Relaxed structures: ZrSi2

A uniaxial stress strained ZrSi2 along [100]. Positive strain is tensile. The atoms and the rest of the lattice relaxed, so that the only stress is the imposed one.

ZrSi2 (Cmcm), relaxed in TPSS (VASP):
{"group": "Cmcm", "cell": {"a": 3.689, "b": 14.655, "c": 3.669}, "sites": [["Si", "4c", 0, 0.2503, 0.25], ["Si", "4c", 0, 0.4468, 0.75], ["Zr", "4c", 0, 0.1047, 0.75]]}

ZrSi2 (Cmcm), +0.75% uniaxial strain along [100], relaxed in r2SCAN (VASP):
{"group": "Cmcm", "cell": {"a": 3.716, "b": 14.837, "c": 3.659}, "sites": [["Si", "4c", 0, 0.2505, 0.25], ["Si", "4c", 0, 0.4482, 0.75], ["Zr", "4c", 0, 0.1058, 0.75]]}

ZrSi2 (Cmcm), +0.75% uniaxial strain along [100], relaxed in PBEsol (VASP):
{"group": "Cmcm", "cell": {"a": 3.704, "b": 14.54, "c": 3.651}, "sites": [["Si", "4c", 0, 0.2505, 0.25], ["Si", "4c", 0, 0.4458, 0.75], ["Zr", "4c", 0, 0.1046, 0.75]]}

ZrSi2 (Cmcm), +1.5% uniaxial strain along [100], relaxed in r2SCAN (VASP):
{"group": "Cmcm", "cell": {"a": 3.743, "b": 14.802, "c": 3.654}, "sites": [["Si", "4c", 0, 0.2507, 0.25], ["Si", "4c", 0, 0.4479, 0.75], ["Zr", "4c", 0, 0.1057, 0.75]]}

ZrSi2 (Cmcm), +1.5% uniaxial strain along [100], relaxed in PBEsol (VASP):
{"group": "Cmcm", "cell": {"a": 3.731, "b": 14.505, "c": 3.645}, "sites": [["Si", "4c", 0, 0.2507, 0.25], ["Si", "4c", 0, 0.4454, 0.75], ["Zr", "4c", 0, 0.1044, 0.75]]}

ZrSi2 (Cmcm), +2.25% uniaxial strain along [100], relaxed in r2SCAN (VASP):
{"group": "Cmcm", "cell": {"a": 3.771, "b": 14.768, "c": 3.648}, "sites": [["Si", "4c", 0, 0.2508, 0.25], ["Si", "4c", 0, 0.4476, 0.75], ["Zr", "4c", 0, 0.1056, 0.75]]}

ZrSi2 (Cmcm), +2.25% uniaxial strain along [100], relaxed in PBEsol (VASP):
{"group": "Cmcm", "cell": {"a": 3.759, "b": 14.471, "c": 3.638}, "sites": [["Si", "4c", 0, 0.2509, 0.25], ["Si", "4c", 0, 0.4451, 0.75], ["Zr", "4c", 0, 0.1043, 0.75]]}

ZrSi2 (Cmcm), +2.25% uniaxial strain along [100], relaxed in TPSS (VASP):
{"group": "Cmcm", "cell": {"a": 3.772, "b": 14.555, "c": 3.649}, "sites": [["Si", "4c", 0, 0.2509, 0.25], ["Si", "4c", 0, 0.4458, 0.75], ["Zr", "4c", 0, 0.1042, 0.75]]}

ZrSi2 (Cmcm), +2.25% uniaxial strain along [100], other dimensions held, relaxed in r2SCAN (VASP):
{"group": "Cmcm", "cell": {"a": 3.771, "b": 14.871, "c": 3.665}, "sites": [["Si", "4c", 0, 0.2507, 0.25], ["Si", "4c", 0, 0.448, 0.75], ["Zr", "4c", 0, 0.1059, 0.75]]}

ZrSi2 (Cmcm), +2.25% uniaxial strain along [100], other dimensions held, relaxed in PBEsol (VASP):
{"group": "Cmcm", "cell": {"a": 3.759, "b": 14.575, "c": 3.658}, "sites": [["Si", "4c", 0, 0.2508, 0.25], ["Si", "4c", 0, 0.4456, 0.75], ["Zr", "4c", 0, 0.1046, 0.75]]}
